Trigonal WZrS4 from first principles

This crystal was built from WMoS4 (P-3m1; itself made from MoS2 by substitution) by replacing Mo by Zr.

We optimised the atoms and lattice with plane-wave r2SCAN+D3(BJ) in our DFT code, keeping the symmetry. For comparison we relaxed it with PBE+D3(BJ) (our DFT code).

Computing times, on virtual CPUs of a shared Intel Xeon (Granite Rapids) server
Method | k-points | One run
r2SCAN+D3(BJ) (our DFT code) | 12×12×2 | 2.1 min on 1 CPU
r2SCAN+D3(BJ) (VASP) | 12×12×2 | not given
PBE+D3(BJ) (our DFT code) | 12×12×2 | 76 s on 1 CPU
r2SCAN (our DFT code) | 12×12×2 | 75 s on 1 CPU
HSE06 (our DFT code) | 7×7×1 | 3 min on 2 CPUs
One run is the wall time to compute the 12-atom cell from scratch, at fixed geometry with those k-points, plus any analysis of its bands, orbitals and charges, which differs between methods.

The density of states is a broadened average over interpolated bands, and can be 20% or more from the value at the Fermi level itself. The orbitals' densities at the program's own Fermi level add up to more than the r2SCAN+D3(BJ) density of states. Two such values in three are over 10% too low, and some by half. The formation energy's elemental references include the S8 molecule. A review of the runs doubts the density of states, as the average over energy may be centred away from the program's own Fermi level.

Property | Method and value
Formation energy (eV/atom) | r2SCAN+D3(BJ) gives −1.227, PBE+D3(BJ) gives −1.132
Volume per atom (Å³) | r2SCAN+D3(BJ) gives 20.05, PBE+D3(BJ) gives 19.38
Bulk modulus (GPa) | PBE+D3(BJ) gives 53
Density of states within 0.4 eV of E_F (states/eV per atom) | r2SCAN+D3(BJ) gives 0.13, PBE+D3(BJ) gives 0.16
Shear modulus (GPa) | PBE+D3(BJ) gives 25
Highest phonon at Γ (cm⁻¹) | PBE+D3(BJ) gives 410

It has no band gap in r2SCAN+D3(BJ), and the states at the Fermi level are mainly Zr d, W d and S p.

At 0 K, PBE+D3(BJ) finds no imaginary vibration at the zone centre.

The crystal is trigonal (P-3m1). Its primitive cell in POSCAR format:
WZrS4
1.0
1.6764 -2.9036 0
1.6764 2.9036 0
0 0 24.7141
S Zr W
8 2 2
Direct
0.6667 0.3333 0.0619
0.3333 0.6667 0.9381
0.6667 0.3333 0.1931
0.3333 0.6667 0.8069
0.6667 0.3333 0.562
0.3333 0.6667 0.438
0.6667 0.3333 0.6835
0.3333 0.6667 0.3165
0.6667 0.3333 0.8727
0.3333 0.6667 0.1273
0.6667 0.3333 0.3773
0.3333 0.6667 0.6227